Relaxed structures: La2FeAlO6

In La2FeAlO6, every Fe atom was replaced by Sc, V, Ru or Bi. Each began in the structure of La2FeAlO6, and the atoms and the lattice relaxed within its symmetry.

La2ScAlO6 (P4/mmm), unstable to distortion according to a learned potential, relaxed in PBEsol (VASP):
{"group": "P4/mmm", "cell": {"a": 3.928, "c": 7.725}, "sites": [["Al", "1a", 0, 0, 0], ["La", "2h", 0.5, 0.5, 0.2418], ["O", "2e", 0, 0.5, 0.5], ["O", "2f", 0, 0.5, 0], ["O", "2g", 0, 0, 0.2347], ["Sc", "1b", 0, 0, 0.5]]}

La2RuAlO6 (P4/mmm), unstable to distortion according to a learned potential, relaxed in PBEsol (VASP):
{"group": "P4/mmm", "cell": {"a": 3.853, "c": 7.692}, "sites": [["Al", "1a", 0, 0, 0], ["La", "2h", 0.5, 0.5, 0.247], ["O", "2e", 0, 0.5, 0.5], ["O", "2f", 0, 0.5, 0], ["O", "2g", 0, 0, 0.2394], ["Ru", "1b", 0, 0, 0.5]]}

La2BiAlO6 (P4/mmm), unstable to distortion according to a learned potential, relaxed in PBEsol (VASP):
{"group": "P4/mmm", "cell": {"a": 4.16, "c": 8.052}, "sites": [["Al", "1a", 0, 0, 0], ["Bi", "1b", 0, 0, 0.5], ["La", "2h", 0.5, 0.5, 0.2187], ["O", "2e", 0, 0.5, 0.5], ["O", "2f", 0, 0.5, 0], ["O", "2g", 0, 0, 0.2194]]}

La2ScAlO6 (P4/mmm), held on the lattice of La2FeAlO6, relaxed in PBEsol (VASP):
{"group": "P4/mmm", "cell": {"a": 3.773, "c": 7.614}, "sites": [["Al", "1a", 0, 0, 0], ["La", "2h", 0.5, 0.5, 0.2429], ["O", "2e", 0, 0.5, 0.5], ["O", "2f", 0, 0.5, 0], ["O", "2g", 0, 0, 0.2355], ["Sc", "1b", 0, 0, 0.5]]}
